Relaxed structures: Ti2PtSiGe

In Ti2PtSiGe, every Ti atom was replaced by Zr or Ta. Each began in the structure of Ti2PtSiGe, and the atoms and the lattice relaxed within its symmetry.

Ti2PtSiGe (I4/m), relaxed in N12 (VASP):
{"group": "I4/m", "cell": {"a": 8.875, "c": 7.535}, "sites": [["Ge", "8h", 0.1211, 0.2498, 0], ["Pt", "2a", 0, 0, 0], ["Pt", "2b", 0, 0, 0.5], ["Pt", "4c", 0, 0.5, 0], ["Si", "8h", 0.1138, 0.2502, 0.5], ["Ti", "16i", 0.08, 0.75, 0.2499]]}

Ti2PtSiGe (I4/m), relaxed in r2SCAN+SOC (our DFT code):
{"group": "I4/m", "cell": {"a": 8.9, "c": 7.663}, "sites": [["Ge", "8h", 0.1207, 0.2497, 0], ["Pt", "2a", 0, 0, 0], ["Pt", "2b", 0, 0, 0.5], ["Pt", "4c", 0, 0.5, 0], ["Si", "8h", 0.1128, 0.2503, 0.5], ["Ti", "16i", 0.0814, 0.7501, 0.2505]]}

Ti2PtSiGe (I4/m), relaxed in HSE06 (our DFT code):
{"group": "I4/m", "cell": {"a": 8.903, "c": 7.589}, "sites": [["Ge", "8h", 0.121, 0.2496, 0], ["Pt", "2a", 0, 0, 0], ["Pt", "2b", 0, 0, 0.5], ["Pt", "4c", 0, 0.5, 0], ["Si", "8h", 0.1133, 0.2503, 0.5], ["Ti", "16i", 0.0804, 0.7501, 0.2507]]}

Ti2PtSiGe (I4/m), relaxed in HSEsol (our DFT code):
{"group": "I4/m", "cell": {"a": 8.844, "c": 7.523}, "sites": [["Ge", "8h", 0.1209, 0.2497, 0], ["Pt", "2a", 0, 0, 0], ["Pt", "2b", 0, 0, 0.5], ["Pt", "4c", 0, 0.5, 0], ["Si", "8h", 0.1133, 0.2503, 0.5], ["Ti", "16i", 0.0805, 0.7501, 0.2504]]}

Zr2PtSiGe (I4/m), relaxed in PBEsol (our DFT code):
{"group": "I4/m", "cell": {"a": 9.106, "c": 8.179}, "sites": [["Ge", "8h", 0.1212, 0.2497, 0], ["Pt", "2a", 0, 0, 0], ["Pt", "2b", 0, 0, 0.5], ["Pt", "4c", 0, 0.5, 0], ["Si", "8h", 0.1138, 0.2502, 0.5], ["Zr", "16i", 0.0787, 0.75, 0.25]]}

Zr2PtSiGe (I4/m), relaxed in N12 (VASP):
{"group": "I4/m", "cell": {"a": 9.14, "c": 8.089}, "sites": [["Ge", "8h", 0.1218, 0.2497, 0], ["Pt", "2a", 0, 0, 0], ["Pt", "2b", 0, 0, 0.5], ["Pt", "4c", 0, 0.5, 0], ["Si", "8h", 0.1159, 0.2503, 0.5], ["Zr", "16i", 0.0772, 0.75, 0.2502]]}

Zr2PtSiGe (I4/m), relaxed in r2SCAN+SOC (our DFT code):
{"group": "I4/m", "cell": {"a": 9.146, "c": 8.258}, "sites": [["Ge", "8h", 0.1216, 0.2496, 0], ["Pt", "2a", 0, 0, 0], ["Pt", "2b", 0, 0, 0.5], ["Pt", "4c", 0, 0.5, 0], ["Si", "8h", 0.1144, 0.2503, 0.5], ["Zr", "16i", 0.0784, 0.75, 0.2503]]}

Zr2PtSiGe (I4/m), relaxed in HSE06 (our DFT code):
{"group": "I4/m", "cell": {"a": 9.133, "c": 8.229}, "sites": [["Ge", "8h", 0.1214, 0.2496, 0], ["Pt", "2a", 0, 0, 0], ["Pt", "2b", 0, 0, 0.5], ["Pt", "4c", 0, 0.5, 0], ["Si", "8h", 0.1145, 0.2504, 0.5], ["Zr", "16i", 0.0786, 0.75, 0.2504]]}

Zr2PtSiGe (I4/m), relaxed in HSEsol (our DFT code):
{"group": "I4/m", "cell": {"a": 9.069, "c": 8.179}, "sites": [["Ge", "8h", 0.1214, 0.2497, 0], ["Pt", "2a", 0, 0, 0], ["Pt", "2b", 0, 0, 0.5], ["Pt", "4c", 0, 0.5, 0], ["Si", "8h", 0.1143, 0.2503, 0.5], ["Zr", "16i", 0.0788, 0.75, 0.25]]}

Ta2PtSiGe (I4/m), relaxed in PBEsol (our DFT code):
{"group": "I4/m", "cell": {"a": 9.074, "c": 7.444}, "sites": [["Ge", "8h", 0.1201, 0.2481, 0], ["Pt", "2a", 0, 0, 0], ["Pt", "2b", 0, 0, 0.5], ["Pt", "4c", 0, 0.5, 0], ["Si", "8h", 0.1181, 0.2519, 0.5], ["Ta", "16i", 0.0789, 0.75, 0.2549]]}

Ta2PtSiGe (I4/m), relaxed in N12 (VASP):
{"group": "I4/m", "cell": {"a": 9.106, "c": 7.425}, "sites": [["Ge", "8h", 0.1211, 0.7513, 0.5], ["Pt", "2a", 0, 0, 0], ["Pt", "2b", 0, 0, 0.5], ["Pt", "4c", 0, 0.5, 0], ["Si", "8h", 0.1179, 0.7487, 0], ["Ta", "16i", 0.0775, 0.2501, 0.2467]]}

Ta2PtSiGe (I4/m), relaxed in r2SCAN+SOC (our DFT code):
{"group": "I4/m", "cell": {"a": 9.096, "c": 7.475}, "sites": [["Ge", "8h", 0.1198, 0.2475, 0], ["Pt", "2a", 0, 0, 0], ["Pt", "2b", 0, 0, 0.5], ["Pt", "4c", 0, 0.5, 0], ["Si", "8h", 0.1187, 0.2525, 0.5], ["Ta", "16i", 0.0792, 0.75, 0.2562]]}

Ta2PtSiGe (I4/m), relaxed in HSE06 (our DFT code):
{"group": "I4/m", "cell": {"a": 9.105, "c": 7.45}, "sites": [["Ge", "8h", 0.12, 0.2475, 0], ["Pt", "2a", 0, 0, 0], ["Pt", "2b", 0, 0, 0.5], ["Pt", "4c", 0, 0.5, 0], ["Si", "8h", 0.1187, 0.2527, 0.5], ["Ta", "16i", 0.0788, 0.7503, 0.2565]]}

Ta2PtSiGe (I4/m), relaxed in HSEsol (our DFT code):
{"group": "I4/m", "cell": {"a": 9.041, "c": 7.408}, "sites": [["Ge", "8h", 0.1202, 0.2478, 0], ["Pt", "2a", 0, 0, 0], ["Pt", "2b", 0, 0, 0.5], ["Pt", "4c", 0, 0.5, 0], ["Si", "8h", 0.1184, 0.2523, 0.5], ["Ta", "16i", 0.0788, 0.7502, 0.2556]]}

Zr2PtSiGe (I4/m), held on the lattice of Ti2PtSiGe, relaxed in r2SCAN (our DFT code):
{"group": "I4/m", "cell": {"a": 8.907, "c": 7.661}, "sites": [["Ge", "8h", 0.1229, 0.2497, 0], ["Pt", "2a", 0, 0, 0], ["Pt", "2b", 0, 0, 0.5], ["Pt", "4c", 0, 0.5, 0], ["Si", "8h", 0.1163, 0.2502, 0.5], ["Zr", "16i", 0.0774, 0.75, 0.2502]]}

Zr2PtSiGe (I4/m), held on the lattice of Ti2PtSiGe, relaxed in PBEsol (our DFT code):
{"group": "I4/m", "cell": {"a": 8.879, "c": 7.588}, "sites": [["Ge", "8h", 0.1226, 0.2498, 0], ["Pt", "2a", 0, 0, 0], ["Pt", "2b", 0, 0, 0.5], ["Pt", "4c", 0, 0.5, 0], ["Si", "8h", 0.1159, 0.2501, 0.5], ["Zr", "16i", 0.0776, 0.75, 0.25]]}

Zr2PtSiGe (I4/m), held on the lattice of Ti2PtSiGe, relaxed in N12 (VASP):
{"group": "I4/m", "cell": {"a": 8.874, "c": 7.537}, "sites": [["Ge", "8h", 0.1233, 0.2499, 0], ["Pt", "2a", 0, 0, 0], ["Pt", "2b", 0, 0, 0.5], ["Pt", "4c", 0, 0.5, 0], ["Si", "8h", 0.117, 0.2501, 0.5], ["Zr", "16i", 0.0766, 0.75, 0.2497]]}

Zr2PtSiGe (I4/m), held on the lattice of Ti2PtSiGe, relaxed in r2SCAN+SOC (our DFT code):
{"group": "I4/m", "cell": {"a": 8.9, "c": 7.662}, "sites": [["Ge", "8h", 0.1229, 0.2497, 0], ["Pt", "2a", 0, 0, 0], ["Pt", "2b", 0, 0, 0.5], ["Pt", "4c", 0, 0.5, 0], ["Si", "8h", 0.1162, 0.2502, 0.5], ["Zr", "16i", 0.0774, 0.75, 0.2502]]}

Zr2PtSiGe (I4/m), held on the lattice of Ti2PtSiGe, relaxed in HSE06 (our DFT code):
{"group": "I4/m", "cell": {"a": 8.901, "c": 7.591}, "sites": [["Ge", "8h", 0.1229, 0.2497, 0], ["Pt", "2a", 0, 0, 0], ["Pt", "2b", 0, 0, 0.5], ["Pt", "4c", 0, 0.5, 0], ["Si", "8h", 0.1165, 0.2503, 0.5], ["Zr", "16i", 0.0774, 0.75, 0.2503]]}

Zr2PtSiGe (I4/m), held on the lattice of Ti2PtSiGe, relaxed in HSEsol (our DFT code):
{"group": "I4/m", "cell": {"a": 8.844, "c": 7.525}, "sites": [["Ge", "8h", 0.1229, 0.2497, 0], ["Pt", "2a", 0, 0, 0], ["Pt", "2b", 0, 0, 0.5], ["Pt", "4c", 0, 0.5, 0], ["Si", "8h", 0.1165, 0.2502, 0.5], ["Zr", "16i", 0.0775, 0.75, 0.2501]]}
